Relaxed structures: CaIn2SnTe4

One point defect at a time was put into CaIn2SnTe4: Ca interstitial; Sn interstitial; Te interstitial. The perfect cell has 32 atoms. Its lattice was held, and the atoms relaxed.

CaIn2SnTe4 (P2/m), relaxed in r2SCAN:
{"group": "P2/m", "cell": {"a": 7.726, "b": 4.434, "c": 7.808, "beta": 109.08}, "sites": [["Ca", "1a", 0, 0, 0], ["In", "1f", 0, 0.5, 0.5], ["In", "1g", 0.5, 0, 0.5], ["Sn", "1e", 0.5, 0.5, 0], ["Te", "2m", 0.2474, 0, 0.7471], ["Te", "2n", 0.2497, 0.5, 0.2522]]}

CaIn2SnTe4 (P2/m), relaxed in PBEsol:
{"group": "P2/m", "cell": {"a": 7.633, "b": 4.374, "c": 7.719, "beta": 109.01}, "sites": [["Ca", "1a", 0, 0, 0], ["In", "1f", 0, 0.5, 0.5], ["In", "1g", 0.5, 0, 0.5], ["Sn", "1e", 0.5, 0.5, 0], ["Te", "2m", 0.2473, 0, 0.7468], ["Te", "2n", 0.25, 0.5, 0.2527]]}

A neutral Ca interstitial in CaIn2SnTe4 (P2/m), 32-atom cell, relaxed in r2SCAN:
33
Lattice="5.1909 0 7.3661 -7.7258 8.8674 0.0188 -7.7258 -8.8674 0.0188" pbc="T T T"
Ca -7.71 -4.375 0.047
Ca -7.71 4.375 0.047
Ca -15.15 0 0.103
Ca -7.75 0 0.085
Sn -4.074 -2.6 0.192
Sn -4.074 2.6 0.192
Te -10.267 0 1.824
Te -6.452 -6.539 1.884
Te -10.309 -4.386 1.88
Te -6.41 -2.251 1.912
Te -2.374 0 1.9
Te -6.41 2.251 1.912
Te -10.309 4.386 1.88
Te -6.452 6.539 1.884
In -12.865 0 3.327
In -1.271 -2.271 3.599
In -1.271 2.271 3.599
In -4.981 0 3.665
In -5.088 -4.485 3.821
In -9.023 -2.124 3.759
In -9.023 2.124 3.759
In -5.088 4.485 3.821
Te -0.457 0 5.305
Te -7.703 -4.422 5.539
Te -7.602 0 5.492
Te -7.703 4.422 5.539
Te -3.644 -6.584 5.617
Te -3.818 -2.248 5.558
Te -3.818 2.248 5.558
Te -3.644 6.584 5.617
Ca 2.261 0 6.309
Sn -6.331 -2.206 7.298
Sn -6.331 2.206 7.298

A neutral Ca interstitial in CaIn2SnTe4 (P2/m), 32-atom cell, relaxed in PBEsol:
33
Lattice="5.1325 0 7.2885 -7.6333 8.7473 0.0147 -7.6333 -8.7473 0.0147" pbc="T T T"
Ca -7.607 -4.286 0.04
Ca -7.607 4.286 0.04
Ca -14.953 0 0.085
Ca -7.641 0 0.095
Sn -4.015 -2.553 0.171
Sn -4.015 2.553 0.171
Te -6.368 -6.435 1.849
Te -10.147 0 1.798
Te -6.368 6.435 1.849
Te -10.175 -4.3 1.852
Te -6.333 -2.209 1.926
Te -2.349 0 1.876
Te -6.333 2.209 1.926
Te -10.175 4.3 1.852
In -12.729 0 3.297
In -1.27 -2.27 3.57
In -4.901 0 3.617
In -1.27 2.27 3.57
In -8.926 -2.093 3.703
In -8.926 2.093 3.703
In -5.018 -4.412 3.774
In -5.018 4.412 3.774
Te -0.434 0 5.248
Te -7.498 0 5.397
Te -7.617 -4.344 5.455
Te -3.765 -2.191 5.488
Te -3.765 2.191 5.488
Te -7.617 4.344 5.455
Te -3.609 -6.48 5.569
Te -3.609 6.48 5.569
Ca 2.253 0 6.248
Sn -6.284 -2.178 7.233
Sn -6.284 2.178 7.233

A neutral Sn interstitial in CaIn2SnTe4 (P2/m), 32-atom cell, relaxed in r2SCAN:
33
Lattice="5.1909 0 7.3661 -7.7258 8.8674 0.0188 -7.7258 -8.8674 0.0188" pbc="T T T"
Ca -7.758 -0.064 0.062
Sn -3.859 2.15 0.142
Ca -7.758 4.364 0.062
Te -6.306 -6.718 1.294
Te -10.229 -4.467 1.845
Te -2.504 -0.102 1.826
Te -6.407 2.15 1.817
Te -6.457 -2.256 1.913
Te -6.457 6.556 1.913
Te -10.225 -0.004 1.982
Te -10.225 4.303 1.982
In -1.467 2.15 3.512
In -4.99 -4.192 3.619
In -4.99 8.492 3.619
In -8.953 -2.267 3.726
In -1.227 -2.301 3.707
In -5.093 0.005 3.678
In -8.953 2.15 3.748
In -5.093 4.294 3.678
Sn -6.278 -6.718 4.233
Te -3.867 -2.233 5.527
Te -7.616 -0.047 5.503
Te -3.634 2.15 5.487
Te -7.616 4.347 5.503
Te -3.867 6.533 5.527
Te -3.473 -6.718 5.638
Te -0.076 -0.346 5.692
Te -0.076 4.645 5.692
Ca -2.494 -4.363 7.322
Sn 1.31 -2.349 7.327
Sn -6.415 -2.219 7.345
Sn -6.287 2.15 7.302
Ca -2.494 8.663 7.322

A neutral Sn interstitial in CaIn2SnTe4 (P2/m), 32-atom cell, relaxed in PBEsol:
33
Lattice="5.1325 0 7.2885 -7.6333 8.7473 0.0147 -7.6333 -8.7473 0.0147" pbc="T T T"
Ca -7.631 -0.029 0.024
Ca -7.631 4.27 0.024
Sn -3.78 2.121 0.148
Te -6.299 -6.627 1.282
Te -10.141 -4.359 1.835
Te -2.508 -0.147 1.82
Te -6.329 2.121 1.822
Te -6.366 -2.188 1.864
Te -10.077 -0.004 1.907
Te -10.077 4.245 1.907
Te -6.366 6.43 1.864
In -4.899 -4.123 3.549
In -1.452 2.121 3.463
In -4.899 8.365 3.549
In -5.065 -0.005 3.648
In -5.065 4.246 3.648
In -1.201 -2.281 3.673
In -8.834 -2.225 3.688
In -8.837 2.121 3.701
Sn -6.189 -6.627 4.222
Te -3.659 2.121 5.417
Te -3.799 -2.161 5.462
Te -7.559 -0.038 5.457
Te -7.559 4.279 5.457
Te -3.799 6.402 5.462
Te -3.466 -6.627 5.622
Te -7.653 -4.205 5.617
Te -0.02 -0.302 5.603
Sn -6.203 2.121 7.234
Ca -2.497 -4.266 7.261
Sn 1.321 -2.336 7.279
Sn -6.312 -2.17 7.293
Ca -2.497 8.507 7.261

A neutral Te interstitial in CaIn2SnTe4 (P2/m), 32-atom cell, relaxed in r2SCAN:
33
Lattice="5.1909 0 7.3661 -7.7258 8.8674 0.0188 -7.7258 -8.8674 0.0188" pbc="T T T"
Sn -11.357 -2.084 0.047
Sn -11.357 2.084 0.047
Ca -7.663 -4.456 0.102
Ca 0.023 0 0.113
Ca -7.663 4.456 0.102
Sn -3.799 -2.535 0.159
Sn -3.799 2.535 0.159
Te -2.777 0 1.509
Te -6.31 -6.646 1.921
Te -6.371 -2.272 1.899
Te -10.042 0 1.881
Te -6.371 2.272 1.899
Te -6.31 6.646 1.921
Te -10.186 -4.277 2.035
Te -10.186 4.277 2.035
In -0.871 -2.769 3.579
In -0.871 2.769 3.579
In -5.129 0 3.748
In -5.028 -4.419 3.81
In -8.897 -2.104 3.836
In -12.635 0 3.788
In -8.897 2.104 3.836
In -5.028 4.419 3.81
Te -1.452 0 4.094
Te -3.699 -6.633 5.611
Te -7.638 -4.298 5.626
Te -7.638 4.298 5.626
Te -3.699 6.633 5.611
Te -3.815 -2.297 5.684
Te -7.648 0 5.717
Te -3.815 2.297 5.684
Te 0.652 0 6.035
Ca -2.316 0 7.316

A neutral Te interstitial in CaIn2SnTe4 (P2/m), 32-atom cell, relaxed in PBEsol:
33
Lattice="5.1325 0 7.2885 -7.6333 8.7473 0.0147 -7.6333 -8.7473 0.0147" pbc="T T T"
Sn -11.222 -2.047 0.035
Sn -11.222 2.047 0.035
Ca -7.582 -4.374 0.089
Ca -7.582 4.374 0.089
Sn -3.739 -2.548 0.159
Ca -0.021 0 0.159
Sn -3.739 2.548 0.159
Te -2.809 0 1.543
Te -9.894 0 1.849
Te -6.21 -6.547 1.868
Te -6.305 -2.233 1.897
Te -6.305 2.233 1.897
Te -6.21 6.547 1.868
Te -10.078 -4.154 1.99
Te -10.078 4.154 1.99
In -0.882 -2.76 3.537
In -0.882 2.76 3.537
In -12.477 0 3.697
In -5.096 0 3.719
In -4.978 -4.374 3.766
In -8.791 -2.06 3.795
In -8.791 2.06 3.795
In -4.978 4.374 3.766
Te -1.384 0 4.071
Te -3.664 -6.547 5.569
Te -7.534 -4.207 5.581
Te -3.737 -2.227 5.56
Te -3.737 2.227 5.56
Te -7.534 4.207 5.581
Te -3.664 6.547 5.569
Te -7.583 0 5.654
Te 0.722 0 5.992
Ca -2.246 0 7.224
